ScInGaAl2N5 (C2221)

ScInGaAl2N5 was derived from In2GaAl2N5 (I-4m2; itself made from AlN by substitution) by replacing 50% of the In by Sc in an ordered pattern.

Method
VASP relaxed the cell in HSE06, with PBE PAW potentials (N, Al, Sc_sv, Ga_d, In_d), a 520 eV cutoff, Gaussian smearing of 0.02 eV, 25% exact exchange screened at 0.2 1/Å, and energies, forces and stresses corrected to twice the k-points along each axis by r2SCAN's change. A copy was also relaxed with r2SCAN (VASP).

Computing times, on virtual CPUs of a shared Intel Xeon server
Method | k-points | One run
HSE06 (VASP) | 3×3×3 | 17 min on 16 CPUs
r2SCAN (VASP) | 4×4×4 | 3.4 min on 4 CPUs
r2SCAN+rVV10 (VASP) | 4×4×4 | 12 min on 2 CPUs
MS0 (VASP) | 4×4×4 | 6.3 min on 2 CPUs
revM06 (VASP) | 3×3×3 | 12 min on 16 CPUs
One run is the wall time to compute the 20-atom cell from scratch, at fixed geometry with those k-points, plus any analysis of its bands, orbitals and charges, which differs between methods. Semilocal runs correct the energies, forces and stresses of HSE06 (VASP) for a coarse k-mesh, and a single run's time leaves them out.

The HSE06 k-mesh is coarse, which can put its gap about 0.1 eV off.

Structure
data_ScInGaAl2N5
_symmetry_space_group_name_H-M 'C2221'
_symmetry_Int_Tables_number 20
_cell_length_a 4.585
_cell_length_b 23.358
_cell_length_c 4.582
_cell_angle_alpha 90
_cell_angle_beta 90
_cell_angle_gamma 90
loop_
_atom_site_label
_atom_site_fract_x
_atom_site_fract_y
_atom_site_fract_z
N1 0.7612 0 0
N2 0.2566 0.3849 0.4934
N3 0.2497 0.7024 0.0003
Al1 0 0.3412 0.25
Al2 0 0.1589 0.25
Ga1 0 0.2499 0.75
In1 0 0.5578 0.25
Sc1 0 0.0568 0.75

Properties
Property | Method and value
Band gap (eV) | HSE06 gives 3.46, r2SCAN gives 2.67
Formation energy (eV/atom) | HSE06 gives −1.029, r2SCAN gives −1.146
Volume per atom (Å³) | HSE06 gives 12.27, r2SCAN gives 12.32

In HSE06 the gap is nearly direct in this ordered cell. revM06 typically makes a semiconductor's gap 1.3 eV too wide. The hybrid revM06 in the program VASP disagrees on the band gap, giving 5.30 eV.

Stability
At 0 K, the machine-learned potential PET-MAD-S 1.6 finds no imaginary vibration in a supercell of 80 atoms. Its HSE06 energy of mixing from In2GaAl2N5 and Sc2GaAl2N5 in the I-4m2 structure is −10 meV/atom.